Relaxed structures: Mg2Cd2S2TeSe

In Mg2Cd2S2TeSe, every Cd atom was replaced by Zn or Pb. Each began in the structure of Mg2Cd2S2TeSe, and the atoms and the lattice relaxed within its symmetry.

Mg2Cd2S2TeSe (Pm), relaxed in HSE06 (VASP):
{"group": "Pm", "cell": {"a": 6.915, "b": 4.282, "c": 7.37, "beta": 90.13}, "sites": [["Cd", "1a", 0.0296, 0, 0.6738], ["Cd", "1a", 0.501, 0, 0.3105], ["Mg", "1b", 0.481, 0.5, 0.8615], ["Mg", "1b", 0.988, 0.5, 0.1561], ["S", "1b", 0.1292, 0.5, 0.8483], ["S", "1b", 0.6307, 0.5, 0.1593], ["Se", "1a", 0.1147, 0, 0.3183], ["Te", "1a", 0.6222, 0, 0.6721]]}

Mg2Cd2S2TeSe (Pm), relaxed in LDA (GPAW):
{"group": "Pm", "cell": {"a": 6.813, "b": 4.196, "c": 7.214, "beta": 90.06}, "sites": [["Cd", "1a", 0.029, 0, 0.6737], ["Cd", "1a", 0.5011, 0, 0.3107], ["Mg", "1b", 0.4797, 0.5, 0.8606], ["Mg", "1b", 0.9873, 0.5, 0.1575], ["S", "1b", 0.1267, 0.5, 0.8455], ["S", "1b", 0.6292, 0.5, 0.1618], ["Se", "1a", 0.1181, 0, 0.3205], ["Te", "1a", 0.6254, 0, 0.6698]]}

Mg2Zn2S2TeSe (Pm), relaxed in HSE06 (VASP):
{"group": "Pm", "cell": {"a": 6.738, "b": 4.07, "c": 7.111, "beta": 90.3}, "sites": [["Mg", "1b", 0.0147, 0.5, 0.1604], ["Mg", "1b", 0.523, 0.5, 0.8583], ["S", "1b", 0.3827, 0.5, 0.1715], ["S", "1b", 0.8829, 0.5, 0.8334], ["Se", "1a", 0.8674, 0, 0.3336], ["Te", "1a", 0.362, 0, 0.6572], ["Zn", "1a", 0.4993, 0, 0.3144], ["Zn", "1a", 0.9715, 0, 0.6712]]}

Mg2Zn2S2TeSe (Pm), relaxed in PBEsol (VASP):
{"group": "Pm", "cell": {"a": 6.712, "b": 4.029, "c": 7.063, "beta": 90.41}, "sites": [["Mg", "1b", 0.0158, 0.5, 0.1612], ["Mg", "1b", 0.5245, 0.5, 0.858], ["S", "1b", 0.3842, 0.5, 0.1729], ["S", "1b", 0.8852, 0.5, 0.8317], ["Se", "1a", 0.8644, 0, 0.3361], ["Te", "1a", 0.3592, 0, 0.6546], ["Zn", "1a", 0.4989, 0, 0.3142], ["Zn", "1a", 0.9712, 0, 0.6712]]}

Mg2Zn2S2TeSe (Pm), relaxed in r2SCAN (VASP):
{"group": "Pm", "cell": {"a": 6.726, "b": 4.056, "c": 7.085, "beta": 90.29}, "sites": [["Mg", "1b", 0.0152, 0.5, 0.1607], ["Mg", "1b", 0.5237, 0.5, 0.8586], ["S", "1b", 0.3833, 0.5, 0.1725], ["S", "1b", 0.8836, 0.5, 0.8325], ["Se", "1a", 0.8661, 0, 0.3341], ["Te", "1a", 0.3611, 0, 0.6567], ["Zn", "1a", 0.499, 0, 0.3145], ["Zn", "1a", 0.9715, 0, 0.6704]]}

Mg2Pb2S2TeSe (Pm), unstable to distortion according to a learned potential, relaxed in PBEsol (VASP):
{"group": "Pm", "cell": {"a": 6.431, "b": 4.427, "c": 8.641, "beta": 90.74}, "sites": [["Mg", "1b", 0.0015, 0.5, 0.1431], ["Mg", "1b", 0.4872, 0.5, 0.8724], ["Pb", "1a", 0.0689, 0, 0.6749], ["Pb", "1a", 0.5381, 0, 0.3155], ["S", "1b", 0.1066, 0.5, 0.8702], ["S", "1b", 0.618, 0.5, 0.1344], ["Se", "1a", 0.0879, 0, 0.2935], ["Te", "1a", 0.5884, 0, 0.696]]}

Mg2Pb2S2TeSe (Pm), unstable to distortion according to a learned potential, relaxed in r2SCAN (VASP):
{"group": "Pm", "cell": {"a": 6.545, "b": 4.393, "c": 8.786, "beta": 90.73}, "sites": [["Mg", "1b", 0.4865, 0.5, 0.8747], ["Mg", "1b", 0.9986, 0.5, 0.1408], ["Pb", "1a", 0.0615, 0, 0.6796], ["Pb", "1a", 0.5323, 0, 0.3136], ["S", "1b", 0.112, 0.5, 0.8744], ["S", "1b", 0.6215, 0.5, 0.1311], ["Se", "1a", 0.0934, 0, 0.2858], ["Te", "1a", 0.5908, 0, 0.7]]}

Mg2Pb2S2TeSe (Pm), unstable to distortion according to a learned potential, relaxed in LDA (GPAW):
{"group": "Pm", "cell": {"a": 6.347, "b": 4.361, "c": 8.571, "beta": 90.72}, "sites": [["Mg", "1b", 0.0022, 0.5, 0.1431], ["Mg", "1b", 0.4874, 0.5, 0.8722], ["Pb", "1a", 0.0681, 0, 0.6736], ["Pb", "1a", 0.5396, 0, 0.3168], ["S", "1b", 0.105, 0.5, 0.87], ["S", "1b", 0.617, 0.5, 0.1341], ["Se", "1a", 0.0882, 0, 0.2943], ["Te", "1a", 0.589, 0, 0.6959]]}

Mg2Zn2S2TeSe (Pm), held on the lattice of Mg2Cd2S2TeSe, relaxed in HSE06 (VASP):
{"group": "Pm", "cell": {"a": 6.915, "b": 4.282, "c": 7.37, "beta": 90.13}, "sites": [["Mg", "1b", 0.4801, 0.5, 0.8575], ["Mg", "1b", 0.9882, 0.5, 0.1596], ["S", "1b", 0.1187, 0.5, 0.8323], ["S", "1b", 0.6161, 0.5, 0.1719], ["Se", "1a", 0.1314, 0, 0.3334], ["Te", "1a", 0.6355, 0, 0.6589], ["Zn", "1a", 0.0258, 0, 0.6706], ["Zn", "1a", 0.5008, 0, 0.3158]]}

Mg2Zn2S2TeSe (Pm), held on the lattice of Mg2Cd2S2TeSe, relaxed in PBEsol (VASP):
{"group": "Pm", "cell": {"a": 6.888, "b": 4.254, "c": 7.312, "beta": 90.09}, "sites": [["Mg", "1b", 0.479, 0.5, 0.857], ["Mg", "1b", 0.9872, 0.5, 0.1603], ["S", "1b", 0.1163, 0.5, 0.8296], ["S", "1b", 0.614, 0.5, 0.1745], ["Se", "1a", 0.1341, 0, 0.3356], ["Te", "1a", 0.6382, 0, 0.6568], ["Zn", "1a", 0.0265, 0, 0.6703], ["Zn", "1a", 0.5011, 0, 0.3159]]}

Mg2Zn2S2TeSe (Pm), held on the lattice of Mg2Cd2S2TeSe, relaxed in r2SCAN (VASP):
{"group": "Pm", "cell": {"a": 6.909, "b": 4.283, "c": 7.359, "beta": 90.16}, "sites": [["Mg", "1b", 0.48, 0.5, 0.8573], ["Mg", "1b", 0.9879, 0.5, 0.1599], ["S", "1b", 0.1184, 0.5, 0.8315], ["S", "1b", 0.6153, 0.5, 0.1727], ["Se", "1a", 0.1323, 0, 0.334], ["Te", "1a", 0.6366, 0, 0.6581], ["Zn", "1a", 0.0261, 0, 0.6702], ["Zn", "1a", 0.5, 0, 0.3163]]}
